Relaxed structures: NbSe2

In NbSe2, one Nb atom in 8 was replaced by Cr, Ga or W. All runs used one cell of 24 atoms, in which the atoms and the lattice relaxed.

Cr substituting for Nb in NbSe2 (P63/mmc), 1 in 8, spin-polarized, relaxed in r2SCAN+rVV10:
{"group": "P-6m2", "cell": {"a": 6.911, "c": 12.987}, "sites": [["Cr", "1a", 0, 0, 0], ["Nb", "1f", "2/3", "1/3", 0.5], ["Nb", "3j", 0.0104, 0.5052, 0], ["Nb", "3k", 0.1668, 0.3335, 0.5], ["Se", "2g", 0, 0, 0.3713], ["Se", "2i", "2/3", "1/3", 0.1256], ["Se", "6n", 0, 0.5, 0.371], ["Se", "6n", 0.1631, 0.3261, 0.127]]}

Cr substituting for Nb in NbSe2 (P63/mmc), 1 in 8, spin-polarized, relaxed in rVV10:
{"group": "P-6m2", "cell": {"a": 6.983, "c": 12.98}, "sites": [["Cr", "1a", 0, 0, 0], ["Nb", "1f", "2/3", "1/3", 0.5], ["Nb", "3j", 0.0051, 0.5025, 0], ["Nb", "3k", 0.1667, 0.3334, 0.5], ["Se", "2g", 0, 0, 0.3692], ["Se", "2i", "2/3", "1/3", 0.1292], ["Se", "6n", 0.0001, 0.5001, 0.3689], ["Se", "6n", 0.162, 0.324, 0.1281]]}

Ga substituting for Nb in NbSe2 (P63/mmc), 1 in 8, relaxed in r2SCAN+rVV10:
24
Lattice="6.9741 -0.0096 0.1201 -3.4954 6.0557 0.012 0.2859 0.1988 13.1" pbc="T T T"
Se 4.851 0.81 1.493
Se 1.771 0.962 1.702
Se -0.055 4.118 1.713
Se 3.484 4.056 1.94
Ga -0.309 1.863 2.431
Nb 3.456 1.932 3.498
Nb -1.64 5.135 3.524
Nb 1.634 5.089 3.504
Se 5.647 1.263 4.732
Se 3.509 4.062 5.15
Se 1.936 1.027 5.184
Se 0.094 4.215 5.185
Se 2.019 5.249 8.225
Se 0.274 2.227 8.263
Se 3.779 2.219 8.299
Se -1.468 5.237 8.251
Nb 2.008 1.186 9.901
Nb 0.318 4.269 9.91
Nb 5.475 1.106 9.957
Nb 3.67 4.253 9.953
Se 0.216 2.19 11.516
Se -1.526 5.199 11.52
Se 3.721 2.196 11.569
Se 1.975 5.2 11.655

Ga substituting for Nb in NbSe2 (P63/mmc), 1 in 8, relaxed in rVV10:
24
Lattice="7.0688 -0.0125 0.1607 -3.5452 6.1388 0.0175 0.3659 0.2573 13.1064" pbc="T T T"
Se 4.923 0.81 1.501
Se 1.832 0.946 1.687
Se -0.03 4.179 1.706
Se 3.544 4.103 1.962
Ga -0.286 1.875 2.406
Nb 3.512 1.949 3.533
Nb 1.659 5.143 3.554
Nb -1.655 5.18 3.556
Se 5.72 1.262 4.8
Se 1.926 1.051 5.206
Se 3.549 4.104 5.221
Se 0.073 4.27 5.258
Se 0.358 2.328 8.24
Se -1.409 5.384 8.233
Se 2.12 5.391 8.237
Se 3.905 2.315 8.303
Nb 2.098 1.265 9.921
Nb 0.377 4.383 9.932
Nb 5.627 1.199 9.99
Nb 3.804 4.373 9.992
Se 0.281 2.278 11.566
Se 3.833 2.285 11.627
Se -1.486 5.33 11.567
Se 2.061 5.328 11.705

W substituting for Nb in NbSe2 (P63/mmc), 1 in 8, relaxed in r2SCAN+rVV10:
{"group": "P-6m2", "cell": {"a": 6.891, "c": 13.001}, "sites": [["Nb", "1f", "2/3", "1/3", 0.5], ["Nb", "3j", 0.5077, 0.0154, 0], ["Nb", "3k", 0.1602, 0.3204, 0.5], ["Se", "2g", 0, 0, 0.3668], ["Se", "2i", "2/3", "1/3", 0.134], ["Se", "6n", 0.0021, 0.501, 0.3733], ["Se", "6n", 0.1648, 0.3297, 0.1249], ["W", "1a", 0, 0, 0]]}

W substituting for Nb in NbSe2 (P63/mmc), 1 in 8, relaxed in rVV10:
{"group": "P-6m2", "cell": {"a": 6.978, "c": 12.99}, "sites": [["Nb", "1f", "2/3", "1/3", 0.5], ["Nb", "3j", 0.5075, 0.0149, 0], ["Nb", "3k", 0.1628, 0.3255, 0.5], ["Se", "2g", 0, 0, 0.3662], ["Se", "2i", "2/3", "1/3", 0.1362], ["Se", "6n", 0.0015, 0.5007, 0.3703], ["Se", "6n", 0.1652, 0.3303, 0.1274], ["W", "1a", 0, 0, 0]]}
